Trigonal Ca3Pt3CdPb from first principles

Ca3Pt3CdPb was built from Ca3Pb (Pm-3m) by making a 1 + 1 superlattice of Ca and La (111) planes, then replacing 50% of the Pb by Cd in an ordered pattern, then replacing La by Pt.

Method
Our DFT code relaxed the cell in PBEsol, with our DFT code's soft PAW datasets, plane waves to 420 eV, Gaussian smearing of 0.1 eV. A copy was also relaxed with r2SCAN (our DFT code).

Computing times, on virtual CPUs of a shared Intel Xeon (Granite Rapids) server
Method | k-points | One run
PBEsol (our DFT code) | 6×6×6 | 19 s on 1 CPU
r2SCAN (our DFT code) | 6×6×6 | 44 s on 1 CPU
One run is the wall time to compute the 8-atom cell from scratch, at fixed geometry with those k-points, plus any analysis of its bands, orbitals and charges, which differs between methods.

The cell's proportions changed by 55% as it relaxed. A machine-learned potential finds that this structure, once disturbed, distorts and gains at least 301 meV per atom. The density of states is a broadened average over interpolated bands, and can be 20% or more from the value at the Fermi level itself.

Structure
{"space_group": "R-3m (No. 166, hexagonal axes)", "abc_angstrom": [7.266, 7.266, 12.078], "angles": [90, 90, 120], "sites": [["Pt", "9e", 0, 0.5, 0], ["Ca", "9d", 0, 0.5, 0.5], ["Cd", "3a", 0, 0, 0], ["Pb", "3b", 0, 0, 0.5]]}

Properties
Formation energy (eV/atom): PBEsol gives −0.235, r2SCAN gives −0.340
Volume per atom (Å³): PBEsol gives 23.01, r2SCAN gives 24.35
Density of states at E_F (states/eV per atom): PBEsol gives 0.43, r2SCAN gives 0.48

It has no band gap in PBEsol. Local-orbital PBE in the program CP2K has no result, as it relaxes the crystal to another structure. The machine-learned potential MACE-MPA-0 has no result, as it relaxes the crystal to another structure.

Stability
At 0 K, local-orbital PBE in the program SIESTA finds it unstable, with imaginary vibration at the zone centre (down to 87i cm⁻¹).